Trigonal NbRe2S2Se4 from first principles

NbRe2S2Se4 was modelled from NbW2S2Se4 (P3m1) by replacing W by Re.

Method
r2SCAN+D3(BJ): meta-GGA DFT (VASP), gave the structure
rev-vdW-DF2: plane-wave DFT (VASP), relaxed for itself
BEEF-vdW: plane-wave DFT (VASP), relaxed for itself
PBEsol: all-electron DFT (FLEUR), at the r2SCAN+D3(BJ) geometry

Computing times, on virtual CPUs of a shared Intel Xeon server
Method | k-points | One run
r2SCAN+D3(BJ) (VASP) | 10×10×2 | not given
r2SCAN+D3(BJ) (GPAW) | 10×10×2 | 9.3 min on 8 CPUs
rev-vdW-DF2 (VASP) | 10×10×2 | not given
BEEF-vdW (VASP) | 10×10×2 | not given
PBEsol (FLEUR) | 10×10×2 | not given
r2SCAN+rVV10 (VASP) | 10×10×2 | not given
One run is the wall time to compute the 9-atom cell from scratch, at fixed geometry with those k-points, plus any analysis of its bands, orbitals and charges, which differs between methods.

A machine-learned potential finds that this structure, once disturbed, distorts and gains at least 59 meV per atom. The formation energy's elemental references include the S8 molecule. BEEF-vdW is a GGA with nonlocal correlation for dispersion forces, fitted with surface chemistry in mind. The density of states is a broadened average over interpolated bands, and can be 20% or more from the value at the Fermi level itself.

Structure
The crystal is trigonal (P3m1). Its primitive cell in extended XYZ format, in Å:
9
Lattice="3.3762 0 0 -1.6881 2.9238 0 0 0 18.8494" pbc="T T T"
S 0 1.949 1.505
S 0 1.949 17.288
Se 0 0 11.249
Se 0 0 14.391
Se 0 1.949 4.976
Se 0 1.949 8.111
Nb 0 0 18.827
Re 0 0 6.545
Re 0 1.949 12.812

Properties
Property | Method and value
Formation energy (eV/atom) | r2SCAN+D3(BJ) gives −0.530, rev-vdW-DF2 gives −0.477, BEEF-vdW gives −0.413
Volume per atom (Å³) | r2SCAN+D3(BJ) gives 20.67, rev-vdW-DF2 gives 20.00, BEEF-vdW gives 21.97
Density of states at E_F (states/eV per atom) | r2SCAN+D3(BJ) gives 0.81, rev-vdW-DF2 gives 0.88, BEEF-vdW gives 0.91, PBEsol gives 0.88

It has no band gap in r2SCAN+D3(BJ), and the states at the Fermi level are mainly Re d and Nb d.